Orthorhombic Sb2Co2Al2O9 from first principles

The starting structure is that of Bi2Fe2Al2O9 (Pbam), with Fe replaced by Co, and Bi replaced by Sb.

VASP relaxed the atoms and the lattice in PBE+U, with PBE PAW potentials (O, Al, Co, Sb), a 520 eV cutoff, Gaussian smearing of 0.05 eV, U = 3.32 eV on Co d and 3×3×4 k-points along the computed cell's own vectors. r2SCAN was run once at that geometry, with no U, from the same starting spins. The spins are collinear and spin–orbit coupling is left out, so no moment has an orbital part. An atom's moment is the part within a sphere round it, so the atoms' moments needn't add up to the cell's.

Computing times, on virtual CPUs of a shared server
Method | k-points | Work | Runs | Total CPU time
PBE+U (VASP) | 3×3×4 | 1 cell of 30 atoms, relaxed | 15 | 10 h
r2SCAN (VASP) | 3×3×4 | 1 cell of 30 atoms, fixed geometry | 1 | 56 min
A total includes any relaxation, mostly from another method's geometry, and further runs for band edges, spin states, other properties or references, whose cells and meshes can differ.

The PBE+U formation energy is against the pure elements, each relaxed by the same method but with no U on Co. It includes the fitted corrections of Wang et al. (2021) that the Materials Project uses: −0.687 eV for each O and −1.638 eV for each Co. In a test on known compounds, such values lay typically 0.05 eV per atom from measured enthalpies, and over 0.18 in one case of ten. It doesn't show whether the crystal is stable against other compounds.

The crystal is orthorhombic, Pbam (No. 55), with a = 7.781 Å, b = 7.922 Å, c = 5.786 Å. These and the sites are of the conventional cell, and the computed one has 30 atoms.

Element | Site | Position | Spin moment in PBE+U (μB) | Spin moment in r2SCAN (μB)
O | 8i | 0.3616, 0.2033, 0.2465 | 0.00 | 0.00
O | 4g | 0.1429, 0.4237, 0 | 0.00 | 0.00
O | 2b | 0, 0, 1/2 | 0.00 | 0.00
O | 4h | 0.1302, 0.4029, 1/2 | 0.00 | 0.00
Al | 4h | 0.3506, 0.3363, 1/2 | 0.00 | 0.00
Co | 4f | 0, 1/2, 0.2557 | 0.00 | 0.00
Sb | 4g | 0.1796, 0.1608, 0 | 0.00 | 0.00

Property | Method and value
Net spin moment of the 30-atom cell | PBE+U gives 0.00 μB, r2SCAN gives 0.00 μB
Formation energy | PBE+U gives −2.154 eV/atom
Volume | PBE+U gives 11.89 Å³ per atom

In PBE+U the state given has no atom with a moment of 0.1 μB or more, and a gap at the computed k-points. Its spins started with sizes of 0.6 μB on Co. The crystal was first relaxed from a start with parallel spins, and two other patterns of signs were then tried at that geometry. Both ended with much the same moments as the first. An order that wasn't tried may lie lower. The same was done from high starting moments on Co, which ended 41 meV per atom higher, with up to 3.1 μB on Co. The relaxation kept the symmetry of the atoms and their starting spins. Any distortions of under 0.02 Å were then averaged out.